Relaxed structures: K3TaNb2O9

One point defect at a time was put into K3TaNb2O9: O vacancy (site 4 of 5); Nb vacancy; H interstitial. The perfect cell has 30 atoms. Its lattice was held, and the atoms relaxed.

A neutral O vacancy (site 4 of 5) in K3TaNb2O9 (Amm2), 30-atom cell, relaxed in r2SCAN (VASP):
29
Lattice="-3.978 0 -5.7067 3.978 0 -5.7067 0 -8.5372 -2.8533" pbc="T T T"
O 0 -1.399 -11.062
O 0 -7.141 -10.997
O 0 -4.252 -11.049
Nb 0 -5.568 -9.773
Ta 0 -0.016 -9.651
O -1.954 -5.752 -9.587
O 1.954 -5.752 -9.587
O 0 -1.43 -8.262
O 0 -4.358 -8.17
O -1.954 -8.465 -6.844
O 1.954 -8.465 -6.844
K -1.997 -5.668 -6.761
K 1.997 -5.668 -6.761
Nb 0 -2.87 -6.78
O -1.992 -2.846 -6.777
O 1.992 -2.846 -6.777
K -1.999 -0.026 -6.789
K 1.999 -0.026 -6.789
O 0 -7.096 -5.47
O 0 -1.288 -5.387
O 0 -4.236 -5.306
Nb 0 -5.678 -3.883
K -1.991 -2.86 -3.924
K 1.991 -2.86 -3.924
Ta 0 -0.137 -3.782
O 0 -7.121 -2.501
O 0 -4.289 -2.482
O 0 -1.438 -2.502
Nb 0 -2.859 -1.061

A neutral O vacancy (site 4 of 5) in K3TaNb2O9 (Amm2), 30-atom cell, relaxed in PBEsol (VASP):
29
Lattice="-3.9748 0 -5.672 3.9748 0 -5.672 0 -8.4951 -2.836" pbc="T T T"
O 0 -4.233 -10.978
O 0 -1.396 -11.001
O 0 -7.116 -10.918
Nb 0 -5.547 -9.703
Ta 0 -0.011 -9.592
O -1.954 -5.722 -9.53
O 1.954 -5.722 -9.53
O 0 -1.436 -8.212
O 0 -4.348 -8.111
O -1.954 -8.424 -6.8
O 1.954 -8.424 -6.8
K -2.001 -5.633 -6.719
K 2.001 -5.633 -6.719
O -1.99 -2.831 -6.734
Nb 0 -2.849 -6.74
O 1.99 -2.831 -6.734
K -2.003 -0.029 -6.75
K 2.003 -0.029 -6.75
O 0 -7.048 -5.436
O 0 -1.281 -5.367
O 0 -4.209 -5.27
Nb 0 -5.651 -3.87
K -1.989 -2.847 -3.9
K 1.989 -2.847 -3.9
Ta 0 -0.128 -3.77
O 0 -7.084 -2.486
O 0 -4.267 -2.464
O 0 -1.433 -2.49
Nb 0 -2.845 -1.056

A neutral H interstitial in K3TaNb2O9 (Amm2), 30-atom cell, spin-polarized, relaxed in r2SCAN (VASP):
31
Lattice="-3.978 0 -5.7067 3.978 0 -5.7067 0 -8.5372 -2.8533" pbc="T T T"
O -0.023 -7.183 -11.051
O -0.022 -4.316 -11.02
O -0.022 -1.457 -11.041
Nb -0.022 -5.798 -9.764
Ta -0.022 -0.072 -9.694
O -2.009 -5.733 -9.639
O 1.964 -5.733 -9.639
O -0.022 -1.475 -8.19
O -0.022 -7.099 -8.149
O -0.022 -4.353 -8.12
H -0.022 -5.044 -7.445
K -2.119 -5.728 -6.771
K 2.074 -5.728 -6.771
K -2.024 -0.003 -6.767
K 1.979 -0.003 -6.767
Ta -0.022 -8.477 -6.723
O -2.01 -2.839 -6.74
O 1.965 -2.839 -6.74
Nb -0.022 -2.714 -6.662
O -0.022 -4.293 -5.355
O -0.022 -7.125 -5.333
O -0.022 -1.402 -5.31
Nb -0.022 -5.676 -3.926
K -2.037 -2.889 -3.889
K 1.992 -2.889 -3.889
O -2.012 -0.026 -3.902
O 1.967 -0.026 -3.902
O -0.022 -7.152 -2.47
O -0.022 -4.287 -2.485
O -0.022 -1.439 -2.481
Nb -0.022 -2.848 -1.109

A neutral H interstitial in K3TaNb2O9 (Amm2), 30-atom cell, spin-polarized, relaxed in PBEsol (VASP):
31
Lattice="-3.9748 0 -5.672 3.9748 0 -5.672 0 -8.4951 -2.836" pbc="T T T"
O -0.022 -7.149 -10.985
O -0.022 -4.284 -10.956
O -0.022 -1.452 -10.983
Nb -0.022 -5.771 -9.688
O -2.007 -5.699 -9.583
O 1.962 -5.699 -9.583
Ta -0.022 -0.074 -9.624
O -0.022 -7.047 -8.104
O -0.022 -4.329 -8.073
O -0.022 -1.471 -8.15
H -0.022 -5.029 -7.386
Ta -0.022 -8.448 -6.678
K -2.123 -5.703 -6.724
K 2.078 -5.703 -6.724
O -2.008 -2.825 -6.703
O 1.963 -2.825 -6.703
K -2.023 -0.007 -6.724
K 1.978 -0.007 -6.724
Nb -0.022 -2.714 -6.623
O -0.022 -7.083 -5.298
O -0.022 -4.269 -5.335
O -0.022 -1.388 -5.283
Nb -0.022 -5.658 -3.896
K -2.029 -2.876 -3.864
K 1.984 -2.876 -3.864
O -2.011 -0.021 -3.884
O 1.966 -0.021 -3.884
O -0.022 -7.107 -2.463
O -0.022 -4.264 -2.472
O -0.022 -1.427 -2.471
Nb -0.022 -2.844 -1.087
